Relaxed structures: Ni4FeRu3

The amount of Co in Ni4FeRu3 was varied, by putting it in place of one Ni atom (next to 6 Ni and 6 Ru) in cells of 32 and 8 atoms. In each cell the atoms and the lattice relaxed.

Co substituting for Ni (next to 6 Ni and 6 Ru) in Ni4FeRu3 (R-3m), 6.25% Co, spin-polarized, relaxed in PBE (VASP):
{"group": "R-3m", "cell": {"a": 10.349, "c": 12.683}, "sites": [["Co", "3b", 0, 0, 0.5], ["Fe", "3a", 0, 0, 0], ["Fe", "9e", 0, 0.5, 0], ["Ni", "9d", 0, 0.5, 0.5], ["Ni", "18g", 0, 0.2487, 0.5], ["Ni", "18h", 0.0834, 0.1668, 0.1667], ["Ru", "18f", 0, 0.2499, 0], ["Ru", "18h", 0.0833, 0.1666, 0.6664]]}

Co substituting for Ni (next to 6 Ni and 6 Ru) in Ni4FeRu3 (R-3m), 25% Co, spin-polarized, relaxed in PBE (VASP):
{"group": "R-3m", "cell": {"a": 5.18, "c": 12.672}, "sites": [["Co", "3b", 0, 0, 0.5], ["Fe", "3a", 0, 0, 0], ["Ni", "9d", 0, 0.5, 0.5], ["Ru", "9e", 0, 0.5, 0]]}
